Relaxed structures: CuC4NH3I

In CuC4NH3I, one Cu atom in 4 was replaced by Ag or Au. All runs used one cell of 40 atoms, in which the atoms and the lattice relaxed.

CuC4NH3I (P-1), relaxed in r2SCAN+D3(BJ) (VASP):
{"group": "P-1", "cell": {"a": 4.23, "b": 7.5, "c": 8.935, "alpha": 112.52, "beta": 94.08, "gamma": 101.86}, "sites": [["C", "2i", 0.0152, 0.0071, 0.9236], ["C", "2i", 0.2724, 0.1562, 0.9188], ["C", "2i", 0.4343, 0.2617, 0.2084], ["C", "2i", 0.4793, 0.2844, 0.062], ["Cu", "2i", 0.1825, 0.0907, 0.4304], ["H", "2i", 0.3043, 0.1651, 0.8023], ["H", "2i", 0.3183, 0.5987, 0.9354], ["H", "2i", 0.3987, 0.6404, 0.6784], ["I", "2i", 0.201, 0.7223, 0.3917], ["N", "2i", 0.1993, 0.1203, 0.2174]]}

CuC4NH3I (P-1), relaxed in rev-vdW-DF2 (VASP):
{"group": "P-1", "cell": {"a": 4.248, "b": 7.513, "c": 8.99, "alpha": 112.59, "beta": 94.13, "gamma": 101.77}, "sites": [["C", "2i", 0.0159, 0.0068, 0.9237], ["C", "2i", 0.2744, 0.1553, 0.9191], ["C", "2i", 0.4354, 0.2614, 0.2084], ["C", "2i", 0.4816, 0.2834, 0.0622], ["Cu", "2i", 0.1784, 0.092, 0.4292], ["H", "2i", 0.3076, 0.164, 0.8023], ["H", "2i", 0.314, 0.5997, 0.9351], ["H", "2i", 0.3962, 0.6407, 0.6781], ["I", "2i", 0.2044, 0.7213, 0.3899], ["N", "2i", 0.1986, 0.1205, 0.2171]]}

Ag substituting for Cu in CuC4NH3I (P-1), 1 in 4, relaxed in r2SCAN+D3(BJ) (VASP):
40
Lattice="-2.7875 -7.3581 0.065 8.6624 0.0235 -0.0457 -2.1876 3.6338 8.1748" pbc="T T T"
C -1.148 -5.472 0.424
H -0.441 -4.649 0.399
C 3.131 -5.566 0.562
H 3.821 -4.73 0.575
C 7.7 -1.321 0.607
C 4.221 -0.364 0.635
C -0.085 -0.245 0.565
C 3.335 -1.456 0.686
C -1.402 -6.129 1.638
H 3.145 -1.943 1.637
H -1.131 -1.82 1.615
N 0.565 0.198 1.677
C 2.889 -6.264 1.756
N 4.868 0.043 1.775
H -0.896 -5.819 2.548
H 3.394 -5.971 2.671
I 5.385 -3.484 3.233
I 1.037 -3.607 3.27
Cu 4.691 -0.934 3.516
Ag 0.36 -0.871 3.674
Cu 3.284 -2.777 4.62
Cu -1.053 -2.9 4.728
I 2.753 -0.176 5.057
I -1.843 -0.239 5.157
H 4.595 2.245 5.532
H 0.278 2.165 5.594
N 3.13 -3.75 6.375
C 5.114 2.559 6.43
N -1.199 -3.842 6.487
H 4.886 -1.791 6.452
C 0.782 2.463 6.508
H 0.512 -1.841 6.629
C 3.793 -3.324 7.497
C -3.969 -2.27 7.462
C -0.554 -3.432 7.627
C 0.327 -2.334 7.578
H 4.206 1.041 7.65
C 4.888 1.883 7.641
H -0.159 0.938 7.691
C 0.534 1.771 7.703

Ag substituting for Cu in CuC4NH3I (P-1), 1 in 4, relaxed in rev-vdW-DF2 (VASP):
40
Lattice="-2.8021 -7.3832 0.0777 8.6783 0.0346 -0.0586 -2.199 3.6324 8.2127" pbc="T T T"
C -1.153 -5.512 0.439
H -0.437 -4.686 0.417
C 3.15 -5.58 0.582
H 3.853 -4.742 0.597
C 7.69 -1.319 0.586
C -0.098 -0.257 0.56
C 4.23 -0.345 0.639
C 3.33 -1.434 0.69
H 3.127 -1.919 1.65
H -1.17 -1.83 1.613
C -1.42 -6.167 1.657
N 0.551 0.186 1.68
C 2.896 -6.275 1.782
N 4.877 0.061 1.786
H -0.911 -5.857 2.576
H 3.406 -5.982 2.705
I 5.413 -3.484 3.229
I 1.044 -3.61 3.258
Cu 4.681 -0.917 3.529
Ag 0.321 -0.866 3.676
Cu 3.3 -2.808 4.641
Cu -1.029 -2.929 4.764
I 2.724 -0.187 5.088
I -1.864 -0.243 5.207
H 4.582 2.249 5.525
H 0.274 2.177 5.614
N 3.121 -3.777 6.396
C 5.106 2.56 6.433
N -1.202 -3.857 6.53
H 4.898 -1.818 6.477
C 0.781 2.477 6.536
H 0.531 -1.855 6.672
C 3.784 -3.352 7.525
C -3.984 -2.311 7.506
C 0.335 -2.349 7.629
C 4.867 1.887 7.65
C -0.558 -3.444 7.676
H -0.188 0.956 7.725
H 4.17 1.044 7.655
C 0.519 1.791 7.738

Au substituting for Cu in CuC4NH3I (P-1), 1 in 4, relaxed in r2SCAN+D3(BJ) (VASP):
40
Lattice="-2.7859 -7.2972 0.0092 8.6626 0.0238 -0.1964 -2.3419 3.7229 8.3071" pbc="T T T"
C -1.136 -5.567 0.349
H -0.402 -4.769 0.335
C 7.594 -1.391 0.414
C 3.199 -5.439 0.505
H 3.897 -4.61 0.537
C -0.157 -0.344 0.532
C 3.375 -1.368 0.619
C 4.266 -0.279 0.59
C -1.462 -6.164 1.574
H -1.28 -1.868 1.573
H 3.122 -1.826 1.57
C 2.873 -6.095 1.704
N 0.456 0.133 1.66
N 4.846 0.154 1.757
H -0.997 -5.835 2.497
H 3.313 -5.766 2.638
I 0.961 -3.459 3.136
I 5.341 -3.345 3.187
Cu 4.56 -0.825 3.475
Au -0.299 -0.4 3.556
Cu 3.144 -2.71 4.507
Cu -0.945 -2.757 4.709
I 2.597 -0.149 4.979
I -1.963 -0.15 5.473
H 4.399 2.276 5.451
H 0.361 2.251 5.616
N 2.98 -3.712 6.256
H 4.795 -1.832 6.344
C 4.916 2.573 6.357
N -1.169 -3.668 6.49
C 0.81 2.575 6.548
H 0.567 -1.687 6.679
C 3.636 -3.304 7.388
C -4.09 -2.283 7.51
C 0.309 -2.145 7.629
H 3.93 1.097 7.567
C 4.643 1.915 7.568
C -0.588 -3.23 7.655
H -0.197 1.08 7.717
C 0.493 1.915 7.746

Au substituting for Cu in CuC4NH3I (P-1), 1 in 4, relaxed in rev-vdW-DF2 (VASP):
40
Lattice="-2.8062 -7.3159 0.0214 8.6816 0.0409 -0.1913 -2.3343 3.7092 8.3259" pbc="T T T"
C -1.143 -5.57 0.378
H -0.405 -4.762 0.364
C 7.615 -1.369 0.431
C 3.201 -5.46 0.498
H 3.911 -4.628 0.526
C -0.148 -0.339 0.545
C 3.36 -1.36 0.624
C 4.265 -0.275 0.587
C -1.463 -6.18 1.605
H -1.283 -1.867 1.593
H 3.107 -1.819 1.585
C 2.879 -6.115 1.705
N 0.474 0.131 1.676
N 4.858 0.157 1.752
H -0.985 -5.856 2.534
H 3.339 -5.79 2.643
I 0.99 -3.47 3.133
I 5.369 -3.352 3.175
Cu 4.559 -0.801 3.485
Au -0.244 -0.46 3.595
Cu 3.186 -2.733 4.54
Cu -0.941 -2.819 4.724
I 2.586 -0.147 5.019
I -1.992 -0.146 5.47
H 4.418 2.289 5.47
H 0.321 2.247 5.627
N 2.992 -3.716 6.297
H 4.812 -1.821 6.385
C 4.943 2.584 6.383
N -1.197 -3.698 6.512
C 0.786 2.569 6.563
H 0.557 -1.714 6.682
C 3.65 -3.308 7.433
C -4.094 -2.297 7.552
C 0.303 -2.177 7.641
H 3.943 1.103 7.597
C 4.665 1.925 7.599
C -0.603 -3.261 7.675
H -0.236 1.077 7.746
C 0.47 1.912 7.769
